Orthorhombic V3Co2Ni2C7 from first principles

The starting structure is that of Nb3Co4B7 (Cmcm), with Nb replaced by V, B replaced by C, and the Co on one of its sites replaced by Ni.

VASP relaxed the atoms and the lattice in PBE, with PBE PAW potentials (C, V_pv, Co, Ni_pv), a 520 eV cutoff, Gaussian smearing of 0.1 eV and 7×4×7 k-points along the computed cell's own vectors. The spins are collinear and spin–orbit coupling is left out, so no moment has an orbital part. An atom's moment is the part within a sphere round it, so the atoms' moments needn't add up to the cell's.

Computing times, on virtual CPUs of a shared server
Method | k-points | Work | Runs | Total CPU time
PBE (VASP) | 7×4×7 | 1 cell of 28 atoms, relaxed | 6 | 12 h
A total includes any relaxation, mostly from another method's geometry, and further runs for band edges, spin states, other properties or references, whose cells and meshes can differ.

A machine-learned potential finds that the relaxed structure, once disturbed, distorts and gains about 38 meV per atom or more. The atoms moved far, or the cell changed much in shape, as it relaxed. So its bonds may not be those of the starting structure. The PBE formation energy is against the pure elements, each relaxed by the same method, and has no fitted corrections. In a test on known compounds, such values lay typically 0.05 eV per atom from measured enthalpies, and over 0.18 in one case of ten.

Net spin moment of the 28-atom cell: PBE gives 0.00 μB
Formation energy: PBE gives 0.441 eV/atom
Volume: PBE gives 8.53 Å³ per atom

In PBE the state given has no atom with a moment of 0.1 μB or more, and no gap or one of under 0.1 eV. Its spins started with sizes of 2.5 μB on V, 2.5 μB on Co and 1.5 μB on Ni. The crystal was first relaxed from a start with parallel spins, and two other patterns of signs were then tried at that geometry. Both ended with much the same moments as the first. An order that wasn't tried may lie lower. The relaxation kept the symmetry of the atoms and their starting spins. Any distortions of under 0.02 Å were then averaged out.

As the formation energy is positive, the crystal is unstable against its elements in this method.

The crystal is orthorhombic, Cmcm (No. 63), with a = 3.587 Å, b = 17.009 Å, c = 7.829 Å. These and the sites are of the conventional cell, and the computed one has 28 atoms.

Element | Site | Position | Spin moment in PBE (μB)
C | 4c | 0, 0.0382, 1/4 | 0.00
C | 8f | 0, 0.1047, 0.6497 | 0.00
C | 8f | 0, 0.7027, 0.1572 | 0.00
C | 8f | 0, 0.0161, 0.5924 | 0.00
V | 4c | 0, 0.3295, 1/4 | 0.00
V | 8f | 0, 0.6006, 0.0329 | 0.00
Co | 4c | 0, 0.4912, 1/4 | 0.00
Co | 4c | 0, 0.1476, 1/4 | 0.00
Ni | 8f | 0, 0.2039, 0.5232 | 0.00